Relaxed structures: ZrCoSb

Films of ZrCoSb with (110) faces were cut to different thicknesses. Each has the bulk's composition, and bare surfaces. Indices refer to the conventional cell of the ordered crystal (F-43m). The in-plane lattice was held at the bulk's, and all atoms relaxed.

The (110) surface of ZrCoSb (F-43m), 4.3 Å film, relaxed in r2SCAN (VASP):
6
Lattice="6.0654 0 0 0 4.2889 0 0 0 15.1555" pbc="T T F"
Sb 0 2.144 6.32
Co 1.488 0 6.715
Zr 3.061 2.144 6.692
Co 4.521 2.144 8.44
Zr 0.028 0 8.464
Sb 3.033 0 8.835

The (110) surface of ZrCoSb (F-43m), 4.3 Å film, relaxed in PBE (VASP):
6
Lattice="6.0967 0 0 0 4.311 0 0 0 15.1555" pbc="T T F"
Sb 6.093 2.156 6.314
Co 1.503 0 6.696
Zr 3.074 2.156 6.687
Zr 0.026 0 8.469
Co 4.551 2.156 8.459
Sb 3.044 0 8.842

The (110) surface of ZrCoSb (F-43m), 6.5 Å film, relaxed in r2SCAN (VASP):
9
Lattice="6.0654 0 0 0 4.2889 0 0 0 17.311" pbc="T T F"
Sb 6.035 2.144 6.379
Zr 3.017 2.144 6.587
Co 1.539 0 6.684
Zr 0.07 0 8.656
Sb 3.105 0 8.656
Co 4.454 2.144 8.656
Co 1.539 0 10.627
Zr 3.017 2.144 10.724
Sb 6.035 2.144 10.932

The (110) surface of ZrCoSb (F-43m), 6.5 Å film, relaxed in PBE (VASP):
9
Lattice="6.0967 0 0 0 4.311 0 0 0 17.311" pbc="T T F"
Sb 6.063 2.156 6.361
Zr 3.031 2.156 6.578
Co 1.548 0 6.667
Zr 0.07 0 8.656
Sb 3.122 0 8.656
Co 4.484 2.156 8.656
Co 1.548 0 10.644
Zr 3.031 2.156 10.733
Sb 6.063 2.156 10.95

The (110) surface of ZrCoSb (F-43m), 8.6 Å film, relaxed in r2SCAN (VASP):
12
Lattice="6.0654 0 0 0 4.2889 0 0 0 19.4665" pbc="T T F"
Sb 6.018 2.144 6.355
Zr 3.008 2.144 6.626
Co 1.538 0 6.705
Zr 0.042 0 8.595
Co 4.514 2.144 8.633
Sb 3.076 0 8.715
Co 1.481 0 10.834
Sb 0.043 2.144 10.752
Zr 3.074 2.144 10.872
Zr 6.041 0 12.84
Co 4.571 2.144 12.761
Sb 2.986 0 13.112

The (110) surface of ZrCoSb (F-43m), 8.6 Å film, relaxed in PBE (VASP):
12
Lattice="6.0967 0 0 0 4.311 0 0 0 19.4665" pbc="T T F"
Sb 6.047 2.156 6.333
Zr 3.024 2.156 6.614
Co 1.55 0 6.684
Zr 0.041 0 8.585
Co 4.539 2.156 8.624
Sb 3.091 0 8.714
Co 1.49 0 10.843
Sb 0.042 2.156 10.752
Zr 3.089 2.156 10.881
Co 4.598 2.156 12.783
Zr 6.072 0 12.852
Sb 2.998 0 13.133

The (110) surface of ZrCoSb (F-43m), 10.8 Å film, relaxed in r2SCAN (VASP):
15
Lattice="6.0654 0 0 0 4.2889 0 0 0 21.622" pbc="T T F"
Sb 6.017 2.144 6.372
Zr 3.008 2.144 6.62
Co 1.532 0 6.702
Zr 0.051 0 8.617
Co 4.505 2.144 8.644
Sb 3.082 0 8.696
Co 1.537 0 10.811
Zr 3.02 2.144 10.811
Sb 6.061 2.144 10.811
Sb 3.082 0 12.926
Zr 0.051 0 13.005
Co 4.505 2.144 12.978
Co 1.532 0 14.921
Zr 3.008 2.144 15.002
Sb 6.017 2.144 15.25

The (110) surface of ZrCoSb (F-43m), 10.8 Å film, relaxed in PBE (VASP):
15
Lattice="6.0967 0 0 0 4.311 0 0 0 21.622" pbc="T T F"
Sb 6.044 2.156 6.346
Zr 3.022 2.156 6.603
Co 1.543 0 6.676
Zr 0.051 0 8.604
Co 4.53 2.156 8.631
Sb 3.099 0 8.689
Co 1.545 0 10.811
Zr 3.035 2.156 10.811
Sb 6.091 2.156 10.811
Sb 3.099 0 12.933
Zr 0.051 0 13.018
Co 4.53 2.156 12.991
Co 1.543 0 14.946
Zr 3.022 2.156 15.019
Sb 6.044 2.156 15.276
